Relaxed structures: VPt14Ni

One point defect at a time was put into VPt14Ni: Pt vacancy (site 2 of 5); H interstitial. The perfect cell has 32 atoms. Its lattice was held, and the atoms relaxed.

VPt14Ni (P4/mmm), spin-polarized, relaxed in r2SCAN:
{"group": "P4/mmm", "cell": {"a": 5.499, "c": 7.881}, "sites": [["Ni", "1c", 0.5, 0.5, 0], ["Pt", "1b", 0, 0, 0.5], ["Pt", "1d", 0.5, 0.5, 0.5], ["Pt", "2e", 0, 0.5, 0.5], ["Pt", "2f", 0, 0.5, 0], ["Pt", "8r", 0.2493, 0.2493, 0.2401], ["V", "1a", 0, 0, 0]]}

VPt14Ni (P4/mmm), spin-polarized, relaxed in PBEsol:
{"group": "P4/mmm", "cell": {"a": 5.479, "c": 7.787}, "sites": [["Ni", "1c", 0.5, 0.5, 0], ["Pt", "1b", 0, 0, 0.5], ["Pt", "1d", 0.5, 0.5, 0.5], ["Pt", "2e", 0, 0.5, 0.5], ["Pt", "2f", 0, 0.5, 0], ["Pt", "8r", 0.2492, 0.2492, 0.24], ["V", "1a", 0, 0, 0]]}

A neutral Pt vacancy (site 2 of 5) in VPt14Ni (P4/mmm), 32-atom cell, spin-polarized, relaxed in r2SCAN:
{"group": "I4/mmm", "cell": {"a": 7.777, "c": 15.762}, "sites": [["Ni", "4e", 0, 0, 0.2508], ["Pt", "2a", 0, 0, 0], ["Pt", "4c", 0, 0.5, 0], ["Pt", "8f", 0.25, 0.25, 0.25], ["Pt", "8h", 0.2492, 0.2492, 0.5], ["Pt", "16n", 0, 0.2453, 0.3735], ["Pt", "16n", 0, 0.2532, 0.1297], ["V", "4d", 0, 0.5, 0.25]]}

A neutral Pt vacancy (site 2 of 5) in VPt14Ni (P4/mmm), 32-atom cell, spin-polarized, relaxed in PBEsol:
{"group": "I4/mmm", "cell": {"a": 7.748, "c": 15.574}, "sites": [["Ni", "4e", 0, 0, 0.2506], ["Pt", "2a", 0, 0, 0], ["Pt", "4c", 0, 0.5, 0], ["Pt", "8f", 0.25, 0.25, 0.25], ["Pt", "8h", 0.2486, 0.2486, 0.5], ["Pt", "16n", 0, 0.2459, 0.3731], ["Pt", "16n", 0, 0.2535, 0.1298], ["V", "4d", 0, 0.5, 0.25]]}

A neutral H interstitial in VPt14Ni (P4/mmm), 32-atom cell, spin-polarized, relaxed in r2SCAN:
{"group": "I4mm", "cell": {"a": 7.777, "c": 15.762}, "sites": [["H", "2a", 0, 0, 0.3574], ["Ni", "2a", 0, 0, 0.0012], ["Ni", "2a", 0, 0, 0.5031], ["Pt", "2a", 0, 0, 0.2472], ["Pt", "2a", 0, 0, 0.7505], ["Pt", "4b", 0, 0.5, 0.2501], ["Pt", "8c", 0.2485, 0.2485, 0.75], ["Pt", "8c", 0.2497, 0.2497, 0.0009], ["Pt", "8d", 0, 0.2491, 0.8808], ["Pt", "8d", 0, 0.251, 0.6204], ["Pt", "8d", 0, 0.2515, 0.1205], ["Pt", "8d", 0, 0.256, 0.3809], ["V", "4b", 0, 0.5, 0.0005]]}

A neutral H interstitial in VPt14Ni (P4/mmm), 32-atom cell, spin-polarized, relaxed in PBEsol:
{"group": "I4mm", "cell": {"a": 7.748, "c": 15.574}, "sites": [["H", "2a", 0, 0, 0.3945], ["Ni", "2a", 0, 0, 0.503], ["Ni", "2a", 0, 0, 0.9995], ["Pt", "2a", 0, 0, 0.2473], ["Pt", "2a", 0, 0, 0.7492], ["Pt", "4b", 0, 0.5, 0.249], ["Pt", "8c", 0.2494, 0.2494, 0.7489], ["Pt", "8c", 0.2494, 0.2494, 0.9997], ["Pt", "8d", 0, 0.2497, 0.8794], ["Pt", "8d", 0, 0.2511, 0.1193], ["Pt", "8d", 0, 0.2513, 0.6196], ["Pt", "8d", 0, 0.2551, 0.3788], ["V", "4b", 0, 0.5, 0.0002]]}
